Relaxed structures: SnSSe

A uniaxial stress strained SnSSe along [11-20]. Positive strain is tensile. The atoms and the rest of the lattice relaxed, so that the only stress is the imposed one.

SnSSe (P3m1), relaxed in rev-vdW-DF2 (Quantum ESPRESSO):
{"group": "P3m1", "cell": {"a": 3.77, "c": 6.024}, "sites": [["S", "1a", 0, 0, 0.7566], ["Se", "1c", "2/3", "1/3", 0.2661], ["Sn", "1b", "1/3", "2/3", 0.0001]]}

SnSSe (P3m1), +1% uniaxial strain along [11-20], relaxed in r2SCAN+D3(BJ) (VASP):
{"group": "Cm", "cell": {"a": 6.466, "b": 3.78, "c": 6.066, "beta": 90.07}, "sites": [["S", "2a", 0.1669, 0.5, 0.2379], ["Se", "2a", 0.3333, 0, 0.7389], ["Sn", "2a", 0.4998, 0.5, 0.0003]]}

SnSSe (P3m1), +1% uniaxial strain along [11-20], relaxed in rev-vdW-DF2 (Quantum ESPRESSO):
{"group": "Cm", "cell": {"a": 6.515, "b": 3.807, "c": 6.0, "beta": 90.06}, "sites": [["S", "2a", 0.1668, 0.5, 0.2436], ["Se", "2a", 0.3334, 0, 0.7336], ["Sn", "2a", 0.4998, 0.5, 0.9999]]}

SnSSe (P3m1), +1% uniaxial strain along [11-20], relaxed in LDA (GPAW):
{"group": "Cm", "cell": {"a": 6.412, "b": 3.747, "c": 5.759, "beta": 90.07}, "sites": [["S", "2a", 0.1667, 0.5, 0.2515], ["Se", "2a", 0.3335, 0, 0.7252], ["Sn", "2a", 0.4998, 0.5, 0.0004]]}

SnSSe (P3m1), +2% uniaxial strain along [11-20], relaxed in r2SCAN+D3(BJ) (VASP):
{"group": "Cm", "cell": {"a": 6.45, "b": 3.817, "c": 6.046, "beta": 90.12}, "sites": [["S", "2a", 0.1671, 0.5, 0.238], ["Se", "2a", 0.3333, 0, 0.7388], ["Sn", "2a", 0.4996, 0.5, 0.0003]]}

SnSSe (P3m1), +2% uniaxial strain along [11-20], relaxed in rev-vdW-DF2 (Quantum ESPRESSO):
{"group": "Cm", "cell": {"a": 6.5, "b": 3.845, "c": 5.974, "beta": 90.09}, "sites": [["S", "2a", 0.1668, 0.5, 0.2439], ["Se", "2a", 0.3336, 0, 0.7333], ["Sn", "2a", 0.4996, 0.5, 0.9999]]}

SnSSe (P3m1), +2% uniaxial strain along [11-20], relaxed in LDA (GPAW):
{"group": "Cm", "cell": {"a": 6.398, "b": 3.784, "c": 5.73, "beta": 90.09}, "sites": [["S", "2a", 0.1666, 0.5, 0.252], ["Se", "2a", 0.3338, 0, 0.7247], ["Sn", "2a", 0.4996, 0.5, 0.0004]]}

SnSSe (P3m1), +3% uniaxial strain along [11-20], relaxed in r2SCAN+D3(BJ) (VASP) (doubtful: two programs disagree under rev-vdW-DF2):
{"group": "Cm", "cell": {"a": 6.434, "b": 3.855, "c": 6.026, "beta": 90.13}, "sites": [["S", "2a", 0.1672, 0.5, 0.238], ["Se", "2a", 0.3334, 0, 0.7388], ["Sn", "2a", 0.4994, 0.5, 0.0003]]}

SnSSe (P3m1), +3% uniaxial strain along [11-20], relaxed in rev-vdW-DF2 (Quantum ESPRESSO) (doubtful: two programs disagree under rev-vdW-DF2):
{"group": "Cm", "cell": {"a": 6.485, "b": 3.883, "c": 5.947, "beta": 90.09}, "sites": [["S", "2a", 0.1668, 0.5, 0.2443], ["Se", "2a", 0.3338, 0, 0.7329], ["Sn", "2a", 0.4994, 0.5, 0.9999]]}

SnSSe (P3m1), +3% uniaxial strain along [11-20], relaxed in LDA (GPAW):
{"group": "Cm", "cell": {"a": 6.385, "b": 3.821, "c": 5.7, "beta": 90.09}, "sites": [["S", "2a", 0.1663, 0.5, 0.2524], ["Se", "2a", 0.3342, 0, 0.7242], ["Sn", "2a", 0.4995, 0.5, 0.0004]]}

SnSSe (P3m1), +3% uniaxial strain along [11-20], relaxed in r2SCAN+rVV10 (VASP):
{"group": "Cm", "cell": {"a": 6.44, "b": 3.858, "c": 6.034, "beta": 90.11}, "sites": [["S", "2a", 0.1671, 0.5, 0.2382], ["Se", "2a", 0.3335, 0, 0.7386], ["Sn", "2a", 0.4994, 0.5, 0.0003]]}

SnSSe (P3m1), +3% uniaxial strain along [11-20], other dimensions held, relaxed in r2SCAN+D3(BJ) (VASP):
{"group": "Cm", "cell": {"a": 6.482, "b": 3.855, "c": 6.084, "beta": 90.0}, "sites": [["S", "2a", 0.1669, 0.5, 0.7648], ["Se", "2a", 0.3336, 0, 0.2583], ["Sn", "2a", 0.4995, 0.5, 0.9998]]}

SnSSe (P3m1), +3% uniaxial strain along [11-20], other dimensions held, relaxed in rev-vdW-DF2 (Quantum ESPRESSO):
{"group": "Cm", "cell": {"a": 6.529, "b": 3.883, "c": 6.024, "beta": 90.0}, "sites": [["S", "2a", 0.1667, 0.5, 0.7593], ["Se", "2a", 0.3338, 0, 0.2634], ["Sn", "2a", 0.4995, 0.5, 0.0002]]}

SnSSe (P3m1), +3% uniaxial strain along [11-20], other dimensions held, relaxed in LDA (GPAW):
{"group": "Cm", "cell": {"a": 6.426, "b": 3.821, "c": 5.787, "beta": 90.0}, "sites": [["S", "2a", 0.1664, 0.5, 0.7518], ["Se", "2a", 0.3341, 0, 0.2714], ["Sn", "2a", 0.4995, 0.5, 0.9997]]}
